Relaxed structures: Y5Ir3

In Y5Ir3, one Y atom in 20 (14-fold site) was replaced by Lu or Ta. All runs used one cell of 32 atoms, in which the atoms and the lattice relaxed.

Y5Ir3 (P63/mcm), relaxed in r2SCAN:
{"group": "P6_3/mcm", "cell": {"a": 8.307, "c": 6.257}, "sites": [["Ir", "6g", 0, 0.3883, 0.75], ["Y", "4d", "1/3", "2/3", 0], ["Y", "6g", 0, 0.2624, 0.25]]}

Y5Ir3 (P63/mcm), relaxed in PBEsol:
{"group": "P6_3/mcm", "cell": {"a": 8.238, "c": 6.142}, "sites": [["Ir", "6g", 0, 0.3902, 0.25], ["Y", "4d", "1/3", "2/3", 0], ["Y", "6g", 0, 0.2604, 0.75]]}

Y5Ir3 (P63/mcm), relaxed in HSE06:
{"group": "P6_3/mcm", "cell": {"a": 8.303, "c": 6.247}, "sites": [["Ir", "6g", 0, 0.3892, 0.75], ["Y", "4d", "1/3", "2/3", 0], ["Y", "6g", 0, 0.2626, 0.25]]}

Y5Ir3 (P63/mcm), relaxed in HISS:
{"group": "P6_3/mcm", "cell": {"a": 8.304, "c": 6.249}, "sites": [["Ir", "6g", 0, 0.3901, 0.75], ["Y", "4d", "1/3", "2/3", 0], ["Y", "6g", 0, 0.2626, 0.25]]}

Lu substituting for Y (14-fold site) in Y5Ir3 (P63/mcm), 1 in 20, relaxed in r2SCAN:
{"group": "P312", "cell": {"a": 8.301, "c": 12.484}, "sites": [["Ir", "6l", 0.002, 0.3907, 0.8784], ["Ir", "6l", 0.3881, 0.0001, 0.3751], ["Lu", "1c", "1/3", "2/3", 0], ["Y", "1d", "1/3", "2/3", 0.5], ["Y", "1e", "2/3", "1/3", 0], ["Y", "1f", "2/3", "1/3", 0.5], ["Y", "2h", "1/3", "2/3", 0.2487], ["Y", "2i", "2/3", "1/3", 0.2495], ["Y", "6l", 0, 0.2624, 0.6254], ["Y", "6l", 0.0009, 0.2631, 0.1237]]}

Lu substituting for Y (14-fold site) in Y5Ir3 (P63/mcm), 1 in 20, relaxed in PBEsol:
{"group": "P312", "cell": {"a": 8.23, "c": 12.26}, "sites": [["Ir", "6l", 0.0018, 0.3923, 0.878], ["Ir", "6l", 0.3901, 0.0001, 0.3751], ["Lu", "1c", "1/3", "2/3", 0], ["Y", "1d", "1/3", "2/3", 0.5], ["Y", "1e", "2/3", "1/3", 0], ["Y", "1f", "2/3", "1/3", 0.5], ["Y", "2h", "1/3", "2/3", 0.2489], ["Y", "2i", "2/3", "1/3", 0.2495], ["Y", "6l", 0, 0.2603, 0.6255], ["Y", "6l", 0.0007, 0.2608, 0.1239]]}

Lu substituting for Y (14-fold site) in Y5Ir3 (P63/mcm), 1 in 20, relaxed in HSE06:
{"group": "P312", "cell": {"a": 8.298, "c": 12.474}, "sites": [["Ir", "6l", 0.0014, 0.391, 0.8779], ["Ir", "6l", 0.3891, 0.0001, 0.3756], ["Lu", "1c", "1/3", "2/3", 0], ["Y", "1d", "1/3", "2/3", 0.5], ["Y", "1e", "2/3", "1/3", 0], ["Y", "1f", "2/3", "1/3", 0.5], ["Y", "2h", "1/3", "2/3", 0.2491], ["Y", "2i", "2/3", "1/3", 0.2496], ["Y", "6l", 0.0008, 0.2632, 0.1239], ["Y", "6l", 0.2627, 0, 0.6254]]}

Lu substituting for Y (14-fold site) in Y5Ir3 (P63/mcm), 1 in 20, relaxed in HISS:
{"group": "P312", "cell": {"a": 8.298, "c": 12.477}, "sites": [["Ir", "6l", 0.0016, 0.3921, 0.8786], ["Ir", "6l", 0.39, 0.0001, 0.3761], ["Lu", "1c", "1/3", "2/3", 0], ["Y", "1d", "1/3", "2/3", 0.5], ["Y", "1e", "2/3", "1/3", 0], ["Y", "1f", "2/3", "1/3", 0.5], ["Y", "2h", "1/3", "2/3", 0.2489], ["Y", "2i", "2/3", "1/3", 0.2495], ["Y", "6l", 0.0009, 0.2631, 0.1238], ["Y", "6l", 0.2626, 0, 0.6254]]}

Ta substituting for Y (14-fold site) in Y5Ir3 (P63/mcm), 1 in 20, relaxed in r2SCAN:
{"group": "P312", "cell": {"a": 8.272, "c": 12.467}, "sites": [["Ir", "6l", 0.0176, 0.4076, 0.8952], ["Ir", "6l", 0.3899, 0.0015, 0.375], ["Ta", "1c", "1/3", "2/3", 0], ["Y", "1d", "1/3", "2/3", 0.5], ["Y", "1e", "2/3", "1/3", 0], ["Y", "1f", "2/3", "1/3", 0.5], ["Y", "2h", "1/3", "2/3", 0.2453], ["Y", "2i", "2/3", "1/3", 0.2469], ["Y", "6l", 0.0003, 0.2597, 0.6244], ["Y", "6l", 0.0012, 0.2613, 0.1254]]}

Ta substituting for Y (14-fold site) in Y5Ir3 (P63/mcm), 1 in 20, relaxed in PBEsol:
{"group": "P312", "cell": {"a": 8.199, "c": 12.236}, "sites": [["Ir", "6l", 0.0163, 0.4083, 0.8938], ["Ir", "6l", 0.3922, 0.0015, 0.3746], ["Ta", "1c", "1/3", "2/3", 0], ["Y", "1d", "1/3", "2/3", 0.5], ["Y", "1e", "2/3", "1/3", 0], ["Y", "1f", "2/3", "1/3", 0.5], ["Y", "2h", "1/3", "2/3", 0.2459], ["Y", "2i", "2/3", "1/3", 0.2467], ["Y", "6l", 0.0003, 0.2567, 0.6247], ["Y", "6l", 0.0007, 0.2578, 0.1255]]}

Ta substituting for Y (14-fold site) in Y5Ir3 (P63/mcm), 1 in 20, relaxed in HSE06:
{"group": "P312", "cell": {"a": 8.278, "c": 12.451}, "sites": [["Ir", "6l", 0.0183, 0.408, 0.8961], ["Ir", "6l", 0.3901, 0.0015, 0.3773], ["Ta", "1c", "1/3", "2/3", 0], ["Y", "1d", "1/3", "2/3", 0.5], ["Y", "1e", "2/3", "1/3", 0], ["Y", "1f", "2/3", "1/3", 0.5], ["Y", "2h", "1/3", "2/3", 0.245], ["Y", "2i", "2/3", "1/3", 0.2469], ["Y", "6l", 0.0002, 0.2612, 0.6243], ["Y", "6l", 0.0017, 0.2641, 0.1253]]}

Ta substituting for Y (14-fold site) in Y5Ir3 (P63/mcm), 1 in 20, relaxed in HISS:
{"group": "P312", "cell": {"a": 8.281, "c": 12.461}, "sites": [["Ir", "6l", 0.019, 0.409, 0.8968], ["Ir", "6l", 0.3909, 0.0015, 0.3792], ["Ta", "1c", "1/3", "2/3", 0], ["Y", "1d", "1/3", "2/3", 0.5], ["Y", "1e", "2/3", "1/3", 0], ["Y", "1f", "2/3", "1/3", 0.5], ["Y", "2h", "1/3", "2/3", 0.2448], ["Y", "2i", "2/3", "1/3", 0.2469], ["Y", "6l", 0.0002, 0.2613, 0.6244], ["Y", "6l", 0.0022, 0.2651, 0.1253]]}
